CsNdTi2O6 (P4/mmm)

This crystal was built from CsLaTi2O6 (P4/mmm; itself made from BaTiO3 by substitution) by replacing La by Nd.

Method
PBE: plane-wave DFT (VASP), gave the structure
SevenNet-0: machine-learned potential, relaxed for itself

Computing times, on virtual CPUs of a shared server
Method | k-points | One run
PBE (VASP) | 6×6×3 | 7.1 min on 8 CPUs
SevenNet-0 | n/a | under 1 s on 1 CPU
One run is the wall time to compute the 10-atom cell from scratch, at fixed geometry with those k-points, plus any analysis of its bands, orbitals and charges, which differs between methods.

A machine-learned potential finds that this structure, once disturbed, distorts and gains at least 77 meV per atom. PBE: Without U the 4f levels lie too near the Fermi level. The spins were started parallel, and another order may lie lower.

Structure
The crystal is tetragonal (P4/mmm). Its primitive cell in POSCAR format:
CsNdTi2O6
1.0
4.0068 0 0
0 4.0068 0
0 0 7.8897
O Ti Cs Nd
6 2 1 1
Direct
0 0 0
0.5 0 0.7154
0 0.5 0.7154
0 0 0.5
0.5 0 0.2846
0 0.5 0.2846
0 0 0.747
0 0 0.253
0.5 0.5 0
0.5 0.5 0.5

Ti has 6 O at 1.95 to 2.02 Å.

Properties
Property | Method and value
Band gap (eV) | PBE gives 0.73
Formation energy (eV/atom) | PBE gives −2.874, SevenNet-0 gives −2.918
Spin moment per atom (μB) | PBE gives 0.30
Volume per atom (Å³) | PBE gives 12.67, SevenNet-0 gives 12.69

In PBE the valence edge is mainly Nd f; the conduction edge is mainly Nd f. With 8×8×4 k-points in place of 6×6×3, PBE gives a band gap of 0.00 eV.

Stability
At 0 K, SevenNet-0 finds it unstable, with imaginary vibration at the zone centre (down to 250i cm⁻¹).